Relaxed structures: NiSiP2

The Si and Ni atoms of NiSiP2 were arranged in different patterns on the sites that they share. All patterns used one cell of 16 atoms with 8 of these sites, and the atoms and the lattice relaxed.

NiSiP2 (Ima2), relaxed in PBEsol (VASP):
{"group": "Ima2", "cell": {"a": 7.199, "b": 7.402, "c": 9.976}, "sites": [["Ni", "4a", 0, 0, 0.498], ["Ni", "4b", 0.25, 0.7399, 0.7557], ["P", "4b", 0.25, 0.5052, 0.8801], ["P", "4b", 0.25, 0.5073, 0.3664], ["P", "8c", 0.0118, 0.7408, 0.1231], ["Si", "4a", 0, 0, 0.006], ["Si", "4b", 0.25, 0.2409, 0.2477]]}

NiSiP2 (R3m), relaxed in r2SCAN (VASP):
{"group": "R3m", "cell": {"a": 3.505, "c": 18.836}, "sites": [["Ni", "3a", 0, 0, 0.4999], ["P", "3a", 0, 0, 0.1246], ["P", "3a", 0, 0, 0.6193], ["Si", "3a", 0, 0, 0.0062]]}

NiSiP2 (R3m), relaxed in PBEsol (VASP):
{"group": "R3m", "cell": {"a": 3.489, "c": 18.826}, "sites": [["Ni", "3a", 0, 0, 0.5003], ["P", "3a", 0, 0, 0.1252], ["P", "3a", 0, 0, 0.6182], ["Si", "3a", 0, 0, 0.0062]]}
